Relaxed structures: BeF2

In BeF2, one F atom in 18 was replaced by O or S. All runs used one cell of 27 atoms, in which the atoms and the lattice relaxed.

O substituting for F in BeF2 (P3121), 1 in 18, spin-polarized, relaxed in r2SCAN (VASP):
27
Lattice="2.2867 5.13 4.0425 2.3526 5.129 -4.0794 -4.6964 5.1558 0.0389" pbc="T T T"
F 1.105 4.578 -2.923
F 1.929 7.387 -2.33
Be -1.268 6.869 -2.17
Be -1.327 11.987 -2.17
Be 1.097 3.406 -1.896
Be 1.052 8.576 -1.866
F -0.392 8.054 -1.677
F -1.252 5.736 -1.104
F -1.315 10.868 -1.09
F 1.642 3.95 -0.555
F 1.587 9.143 -0.531
Be -2.152 5.137 0.009
Be -2.196 10.28 0.031
Be 2.487 10.288 0.004
F 1.566 6.236 0.541
O -3.167 6.284 0.5
F 1.586 11.426 0.553
F -1.253 4.568 1.141
F -1.294 9.728 1.162
F -0.397 7.403 1.65
F -0.414 12.542 1.652
Be 1.032 6.838 1.86
Be -1.292 8.558 2.177
F -2.729 8.009 2.347
F 1.944 8.004 2.327
F 1.013 5.727 2.944
F -0.746 9.094 3.522

O substituting for F in BeF2 (P3121), 1 in 18, spin-polarized, relaxed in PBE (Quantum ESPRESSO):
27
Lattice="2.4018 5.3161 4.2005 2.4446 5.3122 -4.2203 -4.8908 5.3345 0.0271" pbc="T T T"
F -2.668 7.785 -2.442
F 2.166 7.782 -2.374
Be -1.279 7.113 -2.175
Be -1.336 12.409 -2.191
Be 1.175 3.53 -2.024
Be 1.131 8.886 -1.984
F -0.262 8.217 -1.73
F -1.407 6.028 -1.047
F -1.464 11.343 -1.046
F 1.645 4.212 -0.697
F 1.6 9.604 -0.675
Be -2.331 5.312 0.001
Be -2.36 10.637 0.022
Be 2.527 10.661 0.012
O -3.312 6.432 0.634
F 1.607 6.355 0.697
F 1.638 11.738 0.72
F -1.418 4.613 1.072
F 3.449 9.944 1.058
F -1.436 9.952 1.084
F -0.244 7.782 1.738
Be 1.136 7.085 1.998
Be -1.292 8.854 2.186
F -2.678 8.153 2.405
F 2.186 8.172 2.401
F 0.984 6.041 3.157
F -0.824 9.527 3.522

S substituting for F in BeF2 (P3121), 1 in 18, spin-polarized, relaxed in r2SCAN (VASP) (doubtful):
27
Lattice="2.2792 5.3373 4.2284 2.4447 5.2015 -4.1535 -4.7846 5.2978 0.1805" pbc="T T T"
F -2.552 7.625 -2.349
Be 1.167 3.401 -2.147
Be -1.119 7.097 -2.046
F 2.212 7.883 -1.651
Be 1.101 8.959 -1.638
Be -1.286 12.324 -1.606
F -0.291 8.298 -1.522
F -0.067 13.171 -1.182
F -1.16 5.937 -1.001
F 1.538 4.044 -0.773
F -1.422 11.093 -0.691
F 1.31 9.841 -0.387
Be -2.047 5.166 0.02
Be 2.476 10.724 0.118
Be -2.476 10.421 0.22
S -3.598 6.501 0.54
F 1.336 6.201 0.571
F 1.868 11.903 0.912
F 3.431 9.883 1.016
F -1.231 4.619 1.218
F -1.747 9.806 1.433
F -0.405 7.691 1.599
Be 0.966 7.004 1.837
F 2.037 8.1 2.107
Be -1.274 8.697 2.391
F 0.816 6.037 3.042
F -0.431 9.284 3.546

S substituting for F in BeF2 (P3121), 1 in 18, spin-polarized, relaxed in PBE (Quantum ESPRESSO):
27
Lattice="2.3407 5.4834 4.3659 2.5005 5.326 -4.2603 -4.9382 5.4499 0.1908" pbc="T T T"
F -2.563 7.976 -2.332
Be 1.202 3.526 -2.184
Be -1.178 7.273 -2.06
F 2.396 8.202 -1.764
Be 1.167 9.166 -1.755
F -0.165 8.368 -1.593
Be -1.322 12.67 -1.636
F -1.313 6.16 -0.952
F 1.527 4.275 -0.835
F -1.568 11.508 -0.63
F 1.327 10.106 -0.517
Be -2.205 5.308 0.02
Be 2.344 5.274 0.066
Be 2.438 10.98 0.153
S -3.736 6.628 0.637
F 1.393 6.289 0.78
F 3.388 10.094 1.046
F 1.731 12.079 1.015
F -1.358 4.675 1.172
F -1.8 9.951 1.354
F -0.292 7.95 1.703
Be 1.041 7.19 2.012
F 2.187 8.233 2.263
Be -1.293 8.921 2.407
F -2.516 8.121 2.979
F 0.799 6.303 3.28
F -0.553 9.628 3.589
